Relaxed structures from a DFT study of interstitial O in InAs (F-43m)

They can include metastable forms and reference structures, such as a clean host or a free molecule. Learned potentials proposed many of the starting structures, and made any amorphous part.

A periodic cell (As27In27O, charge -2), relaxed in r2SCAN+rVV10:
55
Lattice="9.1235 0 -9.1235 0 9.1235 -9.1235 9.1235 9.1235 0" pbc="T T T"
As 13.688 13.685 -16.861
As 10.644 10.644 -16.727
As 16.723 16.721 -16.722
In 14.992 12.385 -14.989
In 12.395 14.989 -14.978
As 10.636 7.614 -13.67
As 13.687 10.517 -13.685
As 7.623 10.63 -13.668
As 10.511 13.686 -13.682
O 13.687 13.69 -13.683
As 16.862 13.686 -13.688
As 13.685 16.875 -13.687
In 12.384 12.388 -12.379
In 14.978 14.989 -12.391
In 6.089 12.16 -12.158
In 9.118 9.111 -12.065
As 7.496 7.494 -10.754
As 10.718 10.713 -10.724
As 10.632 4.579 -10.631
As 13.67 7.613 -10.636
As 4.58 10.629 -10.623
As 16.727 10.645 -10.645
As 7.62 13.667 -10.626
As 10.648 16.721 -10.649
As 13.683 13.687 -10.507
In 6.094 3.036 -9.085
In 3.032 6.093 -9.079
In 9.123 6.193 -9.125
In 6.184 9.11 -9.13
In 12.064 9.112 -9.121
In 9.122 12.061 -9.124
In 9.125 18.242 -9.123
As 7.617 4.579 -7.616
As 4.577 7.616 -7.611
As 13.665 10.628 -7.627
As 10.623 13.666 -7.624
As 10.746 7.499 -7.503
As 7.525 10.712 -7.526
In 9.128 9.11 -6.182
In 6.093 0.055 -6.094
In 9.089 3.036 -6.091
In 0.045 6.093 -6.091
In 6.08 6.079 -6.081
In 3.034 9.095 -6.089
In 12.157 12.159 -6.092
As 4.561 4.543 -4.565
As 7.611 7.614 -4.577
As 10.623 10.628 -4.583
In 3.031 0.053 -3.032
In 0.04 3.036 -3.032
In 3.045 6.078 -3.044
In 9.082 6.093 -3.031
In 6.093 9.093 -3.031
In 3.032 3.035 -0.036
In 6.093 6.092 -0.04

A periodic cell (As27In27O), relaxed in r2SCAN+rVV10:
55
Lattice="9.1235 0 -9.1235 0 9.1235 -9.1235 9.1235 9.1235 0" pbc="T T T"
As 16.911 16.68 -16.9
As 10.689 10.678 -16.709
As 13.691 13.697 -16.692
In 15.421 18.224 -15.409
In 9.159 12.198 -15.188
In 12.171 15.24 -15.162
As 13.893 16.753 -13.898
As 10.647 7.572 -13.694
As 7.632 10.625 -13.726
As 13.669 10.637 -13.672
As 10.646 13.713 -13.655
As 16.684 13.691 -13.673
In 9.115 3.073 -12.177
In 9.129 9.108 -12.182
In 6.066 12.087 -12.182
In 15.143 15.24 -12.164
In 12.15 12.166 -12.146
O 11.814 16.619 -11.686
As 7.602 7.583 -10.663
As 13.701 7.576 -10.653
As 16.71 10.667 -10.682
As 10.646 4.559 -10.647
As 4.559 10.628 -10.61
As 10.643 10.612 -10.642
As 7.526 13.556 -10.616
As 13.642 13.715 -10.635
As 10.499 16.418 -10.492
In 15.183 12.188 -9.161
In 12.186 3.082 -9.113
In 9.116 6.076 -9.125
In 6.062 9.058 -9.131
In 12.187 9.106 -9.13
In 9.097 12.087 -9.106
In 6.085 15.178 -9.122
In 12.108 15.054 -8.955
As 7.607 4.536 -7.617
As 4.535 7.549 -7.595
As 10.657 7.582 -7.616
As 7.565 10.572 -7.587
As 13.73 10.614 -7.626
As 10.601 13.521 -7.499
In 6.071 6.034 -6.092
In 3.048 9.103 -6.079
In 9.117 9.062 -6.088
In 6.078 12.14 -6.075
In 9.119 15.164 -6.068
In 12.183 12.056 -6.045
As 4.556 4.505 -4.562
As 7.58 7.55 -4.565
As 10.595 10.596 -4.548
In 3.355 0.164 -3.344
In 6.086 9.105 -3.055
In 8.976 5.96 -3.018
In 3.054 6.061 -3.049
In 0.118 0.124 -0.104

A periodic cell (As27In27O), relaxed in r2SCAN+rVV10:
55
Lattice="9.1235 0 -9.1235 0 9.1235 -9.1235 9.1235 9.1235 0" pbc="T T T"
As 13.848 13.496 -16.8
As 10.648 10.62 -16.747
As 16.729 16.709 -16.74
In 12.401 14.991 -15.254
In 6.107 9.112 -15.203
In 9.152 12.163 -15.221
As 10.645 7.586 -13.683
As 7.631 10.638 -13.695
As 13.688 10.611 -13.67
As 10.697 13.678 -13.732
As 16.733 13.65 -13.7
As 13.701 16.682 -13.731
In 9.131 9.11 -12.159
In 6.097 12.152 -12.177
In 12.164 12.155 -12.178
In 15.204 15.177 -12.186
In 9.116 3.038 -12.139
In 15.052 9.099 -11.999
As 10.675 4.506 -10.667
As 7.605 7.564 -10.669
As 4.563 10.586 -10.716
As 7.648 13.702 -10.725
As 13.684 13.668 -10.652
As 10.633 16.722 -10.677
As 10.649 10.638 -10.645
As 16.691 10.645 -10.629
As 13.571 7.567 -10.494
In 9.129 6.016 -9.198
In 6.056 9.075 -9.163
In 3.066 12.099 -9.16
In 9.128 12.191 -9.168
In 6.132 15.164 -9.154
In 12.156 15.205 -9.157
In 6.095 3.073 -9.093
In 12.114 9.202 -8.999
As 10.863 7.274 -7.69
As 7.639 10.579 -7.689
As 7.623 4.588 -7.583
As 4.543 7.587 -7.616
As 10.637 13.69 -7.625
As 13.709 10.685 -7.548
O 9.942 7.606 -6.197
In 3.044 3.102 -6.07
In 6.095 6.12 -6.081
In 3.038 9.116 -6.081
In 6.167 12.043 -6.077
In 9.124 15.199 -6.086
In 8.857 9.318 -5.795
As 4.585 4.583 -4.553
As 10.659 10.704 -4.543
As 7.429 7.633 -4.409
In 9.167 6.125 -3.159
In 12.141 9.077 -3.114
In 3.047 6.079 -3.035
In 9.111 9.119 -0.021

A periodic cell (As27In27O), relaxed in r2SCAN+rVV10:
55
Lattice="9.1235 0 -9.1235 0 9.1235 -9.1235 9.1235 9.1235 0" pbc="T T T"
As 13.828 13.79 -16.763
As 16.765 16.805 -16.728
As 10.372 10.532 -16.474
In 8.927 12.123 -15.006
As 10.638 7.696 -13.743
As 13.729 10.703 -13.706
As 10.629 13.652 -13.71
As 16.745 13.733 -13.713
As 13.65 16.678 -13.724
As 7.442 10.595 -13.538
In 6.088 6.11 -12.175
In 12.169 12.182 -12.172
In 9.111 9.119 -12.13
As 10.679 4.677 -10.823
As 13.73 7.649 -10.692
As 10.653 10.653 -10.652
As 16.748 10.704 -10.686
As 7.611 13.705 -10.668
As 13.694 13.699 -10.656
As 10.652 16.734 -10.676
As 7.633 7.559 -10.614
As 4.52 10.596 -10.625
In 12.188 9.128 -9.154
In 6.091 3.061 -9.129
In 9.189 6.003 -9.126
In 3.051 6.107 -9.141
In 6.12 9.118 -9.13
In 9.134 12.189 -9.146
O 10.934 2.962 -7.978
As 7.636 4.529 -7.594
As 4.582 7.614 -7.622
As 10.669 7.587 -7.644
As 7.636 10.646 -7.627
As 13.687 10.654 -7.623
As 10.652 13.708 -7.623
In 3.057 3.069 -6.106
In 12.147 6.016 -6.148
In 0.02 6.122 -6.107
In 6.114 6.086 -6.121
In 9.149 9.106 -6.122
In 15.162 9.116 -6.083
In 3.113 9.174 -6.096
In 6.135 12.199 -6.123
As 4.579 4.594 -4.591
As 7.624 7.606 -4.589
As 10.655 10.648 -4.615
In 3.073 6.211 -3.159
In 9.144 6.081 -3.071
In 12.153 9.112 -3.102
In 6.128 9.169 -3.083
In 9.154 12.196 -3.106
In 5.99 3.07 -2.967
In 3.263 3.365 -0.244
In 9.122 9.154 -0.075
In 6.179 6.192 -0.031

A periodic cell (As64In64O), relaxed in r2SCAN+rVV10:
129
Lattice="-12.1647 0 12.1647 0 12.1647 12.1647 -12.1647 12.1647 0" pbc="T T T"
In -6.081 9.111 3.041
In -9.114 12.157 3.042
As -4.54 4.553 4.542
As -10.634 10.627 4.55
As -13.654 13.674 4.523
As -7.595 7.578 4.558
In -5.928 0.026 5.932
In -15.164 15.203 6.048
In -6.068 6.062 6.069
In -9.113 9.108 6.072
In -3.043 9.11 6.077
In -12.149 12.157 6.064
In -6.082 12.163 6.083
As -7.589 4.539 7.588
As -10.636 7.593 7.591
As -4.556 7.578 7.597
As -13.67 10.635 7.585
As -7.595 10.631 7.597
As -16.686 13.695 7.572
As -10.635 13.673 7.597
As -13.652 16.719 7.577
In -8.833 0.194 8.84
In -12.16 3.073 9.115
In -9.1 6.078 9.101
In -12.155 9.118 9.111
In -6.07 9.109 9.114
In -18.284 9.167 9.116
In -15.19 12.159 9.1
In -9.113 12.154 9.116
In -18.219 15.195 9.106
In -12.158 15.192 9.117
In -6.089 15.211 9.121
In -15.235 18.168 9.094
In -12.308 21.163 9.15
As -10.631 4.58 10.63
As -13.682 7.608 10.631
As -7.589 7.592 10.638
As -16.714 10.644 10.626
As -10.634 10.635 10.636
As -4.545 10.628 10.635
As -13.677 13.671 10.639
As -7.595 13.674 10.64
As -16.725 16.684 10.646
As -10.634 16.71 10.636
As -19.736 13.72 10.659
As -13.769 19.641 10.676
In -12.11 0.091 12.121
In -15.203 3.065 12.146
In -18.259 12.127 12.147
In -9.111 3.08 12.158
In -12.157 6.098 12.153
In -15.206 9.121 12.157
In -9.11 9.118 12.155
In -12.156 12.15 12.157
In -6.06 12.156 12.151
In -15.215 15.158 12.173
In -9.116 15.194 12.162
In -18.227 18.239 12.152
In -12.175 18.179 12.177
In -15.204 21.266 12.163
In -9.153 21.138 12.331
As -13.589 22.784 13.597
As -13.67 4.571 13.671
As -16.726 7.6 13.676
As -10.632 7.607 13.68
As -19.779 10.62 13.688
As -13.683 10.64 13.68
As -7.581 10.635 13.672
As -22.769 13.719 13.69
As -16.75 13.651 13.687
As -10.637 13.671 13.679
As -4.521 13.672 13.659
As -19.749 16.737 13.687
As -13.7 16.671 13.7
As -7.574 16.716 13.661
As -16.721 19.752 13.688
As -10.681 19.625 13.793
In -15.108 24.306 15.112
In -12.143 3.068 15.204
In -15.194 6.086 15.193
In -12.162 9.12 15.2
In -15.214 12.147 15.208
In -9.098 12.159 15.19
In -18.247 15.197 15.206
In -12.172 15.16 15.214
In -6.048 15.198 15.171
In -15.203 18.224 15.205
In -21.268 18.262 15.205
In -18.241 21.274 15.203
In -12.165 21.262 15.215
In -9.092 18.156 15.25
As -16.62 22.789 16.626
As -13.676 7.599 16.725
As -16.733 10.632 16.732
As -10.628 10.643 16.708
As -19.769 13.685 16.732
As -13.693 13.653 16.743
As -7.572 13.691 16.696
As -22.791 16.746 16.728
As -16.73 16.717 16.73
As -10.646 16.672 16.741
As -13.69 19.75 16.729
As -19.772 19.783 16.741
In -12.157 12.124 18.246
In -15.207 15.197 18.248
In -9.111 15.18 18.235
In -12.151 18.236 18.231
In -18.246 18.252 18.246
In -9.112 9.167 18.27
In -21.287 15.213 18.253
In -24.293 18.276 18.254
In -15.205 21.271 18.251
As -19.589 22.848 19.587
As -10.671 13.697 19.746
As -13.691 10.62 19.774
As -16.73 13.684 19.77
As -19.773 16.74 19.774
As -13.684 16.734 19.753
As -22.804 19.808 19.789
As -16.746 19.782 19.779
In -15.202 12.159 21.279
In -21.294 18.266 21.296
In -15.207 18.258 21.269
O -21.702 22.789 21.834
As -13.687 13.713 22.779
As -16.727 16.74 22.793
As -19.79 19.803 22.814
As -22.994 22.49 23.017
In -18.253 18.27 24.295

A periodic cell (As64In64O), relaxed in r2SCAN+rVV10:
129
Lattice="-12.1647 0 12.1647 0 12.1647 12.1647 -12.1647 12.1647 0" pbc="T T T"
In -3.045 6.001 2.967
In -6.097 9.087 3.033
In -9.109 12.128 3.037
In -15.2 12.154 3.046
In -12.144 15.147 3.029
In -6.078 3.068 3.08
As -4.556 4.592 4.595
As -7.624 7.603 4.568
As -10.639 10.628 4.566
As -13.678 13.668 4.572
O -2.213 7.634 5.913
In -9.122 3.06 6.103
In -12.169 6.078 6.094
In -6.088 6.12 6.104
In -15.204 9.115 6.093
In -9.132 9.119 6.109
In -12.155 12.148 6.091
In -6.063 12.114 6.095
In -18.233 12.171 6.088
In -9.031 15.088 6.12
In -15.186 15.212 6.082
In -3.297 9.319 6.378
As -7.6 4.574 7.617
As -10.652 7.594 7.622
As -13.68 10.633 7.615
As -7.613 10.636 7.635
As -16.714 13.694 7.606
As -10.644 13.662 7.63
As -13.644 16.729 7.576
As -4.735 7.641 7.761
In -3.011 6.132 9.035
In -15.206 6.072 9.142
In -9.135 6.07 9.143
In -18.236 9.12 9.13
In -12.17 9.114 9.148
In -0.019 9.09 9.082
In -21.279 12.161 9.122
In -15.198 12.167 9.124
In -18.233 15.218 9.129
In -12.174 15.202 9.127
In -6.083 15.184 9.139
In -9.117 18.237 9.12
In -12.174 3.044 9.151
In -9.135 12.149 9.155
In -3.054 12.19 9.184
In -6.222 9.129 9.286
As -16.709 10.639 10.648
As -19.753 13.683 10.638
As -10.64 16.719 10.642
As -16.685 16.751 10.6
As -13.694 19.772 10.633
As -10.644 4.55 10.671
As -13.684 7.59 10.667
As -10.65 10.625 10.68
As -4.59 10.655 10.684
As -13.683 13.682 10.655
As -7.609 13.676 10.666
As -7.696 7.573 10.762
In -15.213 15.219 12.146
In -12.168 18.248 12.145
In -12.147 24.287 12.146
In -12.164 6.07 12.189
In -15.202 9.117 12.18
In -3.052 9.12 12.167
In -18.238 12.158 12.159
In -12.163 12.17 12.175
In -6.103 12.166 12.212
In -21.275 15.186 12.171
In -9.125 15.209 12.177
In -3.054 15.167 12.174
In -18.216 18.22 12.154
In -6.083 18.232 12.159
In -9.204 9.103 12.269
As -13.664 4.489 13.658
As -16.726 7.584 13.68
As -19.756 10.619 13.668
As -7.627 10.637 13.722
As -13.683 10.65 13.696
As -22.79 13.635 13.668
As -16.722 13.689 13.676
As -10.645 13.69 13.699
As -4.578 13.687 13.726
As -19.737 16.706 13.678
As -13.689 16.733 13.674
As -7.6 16.728 13.696
As -16.73 19.761 13.689
As -10.649 19.767 13.671
As -13.682 22.8 13.682
As -10.708 7.583 13.788
In -15.192 12.19 15.198
In -9.117 12.191 15.232
In -18.238 15.187 15.218
In -12.168 15.224 15.202
In -21.253 18.218 15.204
In -15.204 18.244 15.207
In -9.135 18.249 15.2
In -18.248 21.28 15.219
In -12.165 21.278 15.206
In -12.184 9.198 15.292
As -13.448 7.28 16.602
As -16.721 10.629 16.686
As -19.716 13.611 16.723
As -13.69 13.708 16.728
As -22.646 16.546 16.681
As -16.721 16.718 16.732
As -10.646 16.732 16.733
As -19.761 19.754 16.739
As -13.684 19.761 16.733
As -16.722 22.802 16.735
As -10.628 10.687 16.783
As -7.598 13.703 16.755
In -24.111 18.042 18.214
In -12.169 12.219 18.268
In -15.216 15.202 18.268
In -18.239 18.232 18.257
In -21.273 21.281 18.261
As -22.8 19.737 19.743
As -13.677 10.722 19.822
As -16.733 13.664 19.778
As -10.638 13.707 19.794
As -19.755 16.703 19.777
As -13.688 16.721 19.782
As -16.721 19.756 19.78
As -19.75 22.811 19.77
As -13.677 13.678 22.839
As -16.722 16.704 22.82
As -19.757 19.753 22.803
As -22.806 22.777 22.768
In -21.289 21.278 24.307

A periodic cell (As64In64O), relaxed in r2SCAN+rVV10:
129
Lattice="-12.1647 0 12.1647 0 12.1647 12.1647 -12.1647 12.1647 0" pbc="T T T"
In -6.1 6.084 0.015
In -3.025 0.016 3.011
In -6.08 3.039 3.051
In -3.062 6.065 3.077
In -6.104 9.122 3.064
In -9.182 12.168 3.091
As -13.669 13.797 4.415
As -4.549 4.514 4.6
As -7.608 7.582 4.579
As -10.676 10.597 4.588
In -11.957 12.469 5.86
In -12.171 6.089 6.086
In -6.076 6.056 6.087
In -9.107 9.111 6.107
In -3.045 9.119 6.086
In -18.253 12.164 6.099
In -15.167 15.135 6.105
O -13.402 12.04 7.252
As -7.606 4.549 7.612
As -10.64 7.596 7.61
As -4.558 7.587 7.602
As -7.586 10.645 7.601
As -16.72 13.649 7.632
As -10.518 13.785 7.586
As -13.68 16.712 7.593
As -13.982 10.498 7.891
In -9.136 0.004 9.134
In -12.17 3.057 9.125
In -15.212 6.103 9.126
In -9.117 6.076 9.129
In -6.071 9.114 9.12
In -0.008 9.121 9.123
In -9.098 12.181 9.107
In -12.195 15.14 9.085
In -18.243 15.194 9.119
In -15.203 18.224 9.118
In -9.164 18.228 9.142
In -12.12 9.127 9.151
In -15.421 12.12 9.339
As -13.704 7.64 10.642
As -7.599 7.606 10.643
As -4.561 10.646 10.638
As -10.627 10.681 10.644
As -13.716 13.648 10.639
As -7.594 13.702 10.64
As -16.728 16.718 10.645
As -10.685 16.679 10.632
As -13.687 19.752 10.636
As -10.658 4.581 10.651
As -19.783 13.698 10.65
As -16.905 10.59 10.82
In -12.171 6.138 12.14
In -3.043 9.114 12.147
In -12.166 0.015 12.16
In -15.207 3.061 12.155
In -9.129 3.062 12.162
In -6.078 6.084 12.159
In -15.231 9.11 12.209
In -9.109 9.148 12.153
In -12.182 12.165 12.173
In -6.075 12.18 12.155
In -15.206 15.191 12.162
In -9.134 15.204 12.162
In -12.174 18.222 12.157
In -9.151 21.285 12.182
In -18.364 12.194 12.276
As -13.707 4.636 13.637
As -16.748 7.586 13.724
As -10.64 7.638 13.67
As -13.698 10.646 13.698
As -7.594 10.664 13.678
As -22.808 13.698 13.68
As -16.739 13.696 13.699
As -10.65 13.681 13.687
As -4.559 13.702 13.675
As -19.77 16.744 13.684
As -13.696 16.712 13.687
As -7.613 16.716 13.695
As -10.664 19.746 13.688
As -16.726 19.77 13.681
As -13.688 22.808 13.662
As -19.845 10.634 13.757
In -12.148 3.153 15.108
In -9.113 6.128 15.192
In -12.17 9.129 15.211
In -6.067 9.15 15.194
In -15.22 12.169 15.216
In -9.125 12.166 15.209
In -18.253 15.225 15.209
In -12.17 15.202 15.21
In -15.216 18.236 15.197
In -9.134 18.238 15.214
In -12.196 21.274 15.185
As -13.687 7.6 16.73
As -16.734 10.644 16.735
As -10.65 10.65 16.732
As -19.773 13.697 16.72
As -13.696 13.691 16.733
As -7.604 13.68 16.734
As -16.739 16.743 16.738
As -10.654 16.724 16.737
As -22.79 16.761 16.705
As -19.755 19.803 16.719
As -13.697 19.757 16.719
As -16.721 22.846 16.712
In -12.163 6.079 18.242
In -18.25 12.18 18.241
In -15.211 15.221 18.249
In -21.207 15.305 18.23
In -15.242 21.277 18.205
In -9.131 9.127 18.25
In -12.172 12.17 18.251
In -9.128 15.201 18.251
In -18.235 18.294 18.25
As -13.692 10.646 19.77
As -16.73 13.695 19.766
As -10.654 13.69 19.776
As -13.692 16.742 19.772
As -19.732 16.791 19.786
As -22.815 19.765 19.768
As -16.738 19.795 19.785
As -19.781 22.81 19.777
In -15.209 12.173 21.286
In -18.242 15.225 21.286
In -18.296 21.274 21.313
As -13.689 13.696 22.806
As -16.732 16.748 22.811
As -19.81 19.748 22.828
As -22.82 22.809 22.813

A periodic cell (As27In27O), relaxed in r2SCAN+rVV10:
55
Lattice="9.1235 0 -9.1235 0 9.1235 -9.1235 9.1235 9.1235 0" pbc="T T T"
In 12.155 12.156 -18.241
As 13.694 13.681 -16.752
As 10.665 10.605 -16.723
As 16.753 16.701 -16.748
In 9.164 12.159 -15.218
In 15.233 18.237 -15.237
As 10.695 7.557 -13.708
As 7.645 10.623 -13.72
As 13.712 10.639 -13.728
As 10.679 13.687 -13.713
As 16.734 13.677 -13.708
As 13.698 16.729 -13.716
In 6.107 6.099 -12.195
In 9.178 9.098 -12.218
In 18.214 12.142 -12.168
In 6.171 12.181 -12.206
In 12.194 12.152 -12.2
In 12.007 6.044 -12.006
As 7.626 7.622 -10.683
As 13.699 7.552 -10.685
As 10.68 10.623 -10.685
As 16.698 10.593 -10.676
As 4.55 10.725 -10.73
As 7.656 13.699 -10.674
As 13.707 13.689 -10.691
As 10.666 16.736 -10.661
As 10.505 4.521 -10.534
In 6.113 9.247 -9.266
In 3.085 6.093 -9.159
In 12.195 9.089 -9.174
In 15.189 12.141 -9.174
In 9.186 12.176 -9.166
In 9.037 6.088 -9.072
In 6.105 15.189 -9.147
As 4.598 7.736 -7.785
As 7.644 10.669 -7.661
As 7.56 4.504 -7.593
As 10.647 7.606 -7.641
As 13.697 10.61 -7.64
As 10.687 13.695 -7.635
In 6.293 6.39 -6.353
In 12.177 6.097 -6.12
In 3.097 9.081 -6.102
In 9.192 9.188 -6.123
In 12.151 12.11 -6.142
In 6.111 12.164 -6.127
In 9.15 15.188 -6.097
O 4.771 5.906 -5.069
As 7.718 7.672 -4.598
As 10.654 10.659 -4.561
As 4.281 4.391 -4.324
In 9.168 6.097 -3.079
In 6.075 9.078 -3.109
In 12.18 9.122 -3.065
In 9.132 9.123 -0.018

A periodic cell (As64In64O), relaxed in r2SCAN+rVV10:
129
Lattice="-12.1647 0 12.1647 0 12.1647 12.1647 -12.1647 12.1647 0" pbc="T T T"
In -9.104 6.097 3.028
In -0.026 3.046 3.055
In -3.101 6.087 3.078
In -12.164 9.123 3.052
In -9.152 12.161 3.064
As -7.588 7.738 4.407
As -4.593 4.518 4.579
As -10.637 10.613 4.593
As -13.696 13.673 4.571
In -5.889 6.387 5.844
In -12.165 6.076 6.1
In -9.089 9.075 6.097
In -12.166 12.149 6.083
In -15.194 15.198 6.103
In -9.133 15.207 6.083
O -7.409 5.903 7.13
As -10.63 7.571 7.622
As -4.461 7.686 7.594
As -13.685 10.632 7.607
As -7.6 10.642 7.594
As -16.72 13.672 7.603
As -10.646 13.676 7.6
As -13.674 16.729 7.601
As -7.913 4.39 7.878
In -15.219 6.084 9.134
In -3.018 6.098 9.112
In -18.254 9.133 9.125
In -12.156 9.108 9.111
In -6.111 9.08 9.09
In -15.198 12.154 9.126
In -9.127 12.152 9.12
In -3.083 12.151 9.139
In -18.193 15.212 9.138
In -12.158 15.201 9.121
In -6.094 15.204 9.123
In -9.133 18.252 9.122
In -9.319 6.047 9.322
As -13.701 7.619 10.644
As -7.622 7.568 10.637
As -10.644 10.632 10.642
As -4.599 10.606 10.638
As -16.746 10.665 10.646
As -19.794 13.729 10.622
As -13.681 13.684 10.642
As -7.607 13.673 10.64
As -10.647 16.727 10.645
As -16.704 16.756 10.646
As -13.68 19.78 10.646
As -10.816 4.518 10.801
In -18.265 12.228 12.125
In -18.253 6.096 12.161
In -6.093 6.077 12.171
In -15.216 9.144 12.156
In -9.122 9.105 12.158
In -3.053 9.121 12.165
In -6.095 12.143 12.161
In -12.159 12.162 12.158
In -0.023 12.162 12.176
In -21.318 15.198 12.197
In -15.188 15.221 12.159
In -9.126 15.198 12.155
In -3.075 15.201 12.181
In -12.16 18.258 12.164
In -12.278 6.11 12.262
As -19.802 10.728 13.622
As -13.764 4.556 13.744
As -16.732 7.621 13.676
As -10.66 7.612 13.694
As -7.614 10.626 13.686
As -13.691 10.658 13.68
As -22.839 13.676 13.71
As -16.73 13.714 13.667
As -10.644 13.684 13.683
As -4.585 13.665 13.693
As -19.782 16.728 13.691
As -13.675 16.736 13.686
As -7.607 16.728 13.67
As -16.731 19.759 13.688
As -10.643 19.778 13.685
As -13.697 22.798 13.696
In -18.24 9.25 15.09
In -9.14 6.085 15.21
In -12.177 9.136 15.205
In -9.136 12.146 15.197
In -15.201 12.205 15.19
In -18.254 15.212 15.206
In -12.144 15.226 15.204
In -6.12 15.19 15.191
In -15.205 18.245 15.21
In -18.252 21.279 15.209
In -15.219 24.319 15.213
As -13.7 7.613 16.719
As -16.717 10.679 16.702
As -10.663 10.652 16.735
As -19.777 13.69 16.724
As -13.679 13.714 16.718
As -7.616 13.663 16.722
As -22.822 16.729 16.73
As -16.735 16.731 16.731
As -10.629 16.75 16.725
As -19.78 19.769 16.73
As -13.682 19.759 16.734
As -16.735 22.799 16.736
In -12.175 6.097 18.239
In -9.135 9.13 18.247
In -15.153 9.205 18.229
In -18.25 12.17 18.236
In -12.177 12.185 18.246
In -9.182 15.147 18.222
In -15.214 15.209 18.249
In -18.257 18.25 18.251
In -15.207 21.278 18.251
In -18.254 24.323 18.251
As -13.675 10.689 19.783
As -16.736 13.685 19.766
As -10.685 13.677 19.792
As -19.779 16.729 19.769
As -13.699 16.727 19.776
As -22.819 19.773 19.766
As -16.736 19.769 19.775
As -19.78 22.813 19.772
In -12.171 9.137 21.283
In -9.136 12.169 21.294
In -12.217 15.19 21.313
As -13.731 13.667 22.829
As -16.741 16.726 22.813
As -19.776 19.775 22.806
As -22.824 22.819 22.813
In -21.299 21.299 24.321

A periodic cell (As27In27O), relaxed in HSE06:
55
Lattice="9.1235 0 -9.1235 0 9.1235 -9.1235 9.1235 9.1235 0" pbc="T T T"
As 16.86 16.677 -16.854
As 10.685 10.665 -16.725
As 13.688 13.683 -16.705
In 15.366 18.216 -15.366
In 9.156 12.182 -15.208
In 12.172 15.227 -15.184
As 13.856 16.737 -13.861
As 10.649 7.576 -13.696
As 7.632 10.623 -13.731
As 13.676 10.636 -13.678
As 10.646 13.7 -13.671
As 16.701 13.682 -13.678
In 9.128 9.109 -12.184
In 6.08 12.1 -12.194
In 12.155 12.166 -12.156
In 15.172 15.228 -12.168
In 8.995 15.069 -12.146
O 11.756 16.709 -11.633
As 10.647 4.557 -10.652
As 7.61 7.587 -10.659
As 13.698 7.576 -10.651
As 16.725 10.657 -10.679
As 4.583 10.642 -10.621
As 10.646 10.615 -10.65
As 7.534 13.558 -10.615
As 13.659 13.703 -10.644
As 10.474 16.409 -10.465
In 15.201 12.181 -9.161
In 9.123 6.073 -9.128
In 6.067 9.065 -9.129
In 12.182 9.108 -9.132
In 9.101 12.079 -9.104
In 6.082 15.17 -9.129
In 12.129 15.052 -8.976
As 7.609 4.543 -7.616
As 4.538 7.554 -7.598
As 10.654 7.586 -7.616
As 7.573 10.573 -7.583
As 13.73 10.618 -7.635
As 10.608 13.536 -7.516
In 6.078 6.049 -6.088
In 3.048 9.105 -6.081
In 9.118 9.062 -6.079
In 6.083 12.143 -6.079
In 12.193 12.078 -6.066
In 9.129 15.164 -6.072
As 4.563 4.519 -4.568
As 7.588 7.553 -4.55
As 10.613 10.619 -4.574
In 3.33 0.173 -3.322
In 0.003 3.058 -3.058
In 3.053 6.061 -3.052
In 6.082 9.105 -3.049
In 0.073 0.085 -0.064
In 3.063 3.066 -0.006

A periodic cell (As27In27O, charge -2), relaxed in HSE06:
55
Lattice="9.1235 0 -9.1235 0 9.1235 -9.1235 9.1235 9.1235 0" pbc="T T T"
As 13.689 13.686 -16.861
As 10.646 10.645 -16.724
As 16.722 16.722 -16.722
In 14.988 12.391 -14.985
In 12.397 14.987 -14.976
As 10.629 7.62 -13.663
As 13.686 10.519 -13.684
As 7.629 10.622 -13.658
As 10.512 13.688 -13.682
O 13.687 13.694 -13.683
As 16.862 13.687 -13.688
As 13.685 16.875 -13.686
In 12.388 12.394 -12.383
In 14.976 14.987 -12.393
In 6.09 12.157 -12.158
In 9.12 9.111 -12.044
As 7.491 7.489 -10.756
As 10.729 10.723 -10.733
As 10.627 4.586 -10.626
As 13.663 7.62 -10.629
As 4.59 10.623 -10.618
As 16.725 10.646 -10.647
As 7.625 13.655 -10.621
As 10.649 16.722 -10.65
As 13.683 13.687 -10.507
In 6.092 3.034 -9.08
In 3.031 6.091 -9.075
In 9.123 6.209 -9.126
In 6.204 9.111 -9.128
In 12.044 9.112 -9.123
In 9.123 12.039 -9.125
In 9.124 18.243 -9.123
As 7.622 4.587 -7.622
As 4.585 7.62 -7.619
As 13.656 10.621 -7.633
As 10.619 13.654 -7.629
As 10.749 7.494 -7.498
As 7.516 10.722 -7.517
In 9.126 9.111 -6.202
In 6.092 0.058 -6.093
In 9.083 3.036 -6.089
In 0.049 6.09 -6.092
In 6.084 6.082 -6.084
In 3.035 9.088 -6.089
In 12.157 12.156 -6.092
As 4.56 4.55 -4.564
As 7.619 7.619 -4.585
As 10.617 10.621 -4.592
In 3.032 0.058 -3.032
In 0.045 3.035 -3.034
In 3.041 6.083 -3.039
In 9.077 6.09 -3.03
In 6.092 9.086 -3.033
In 3.034 3.034 -0.041
In 6.094 6.091 -0.046
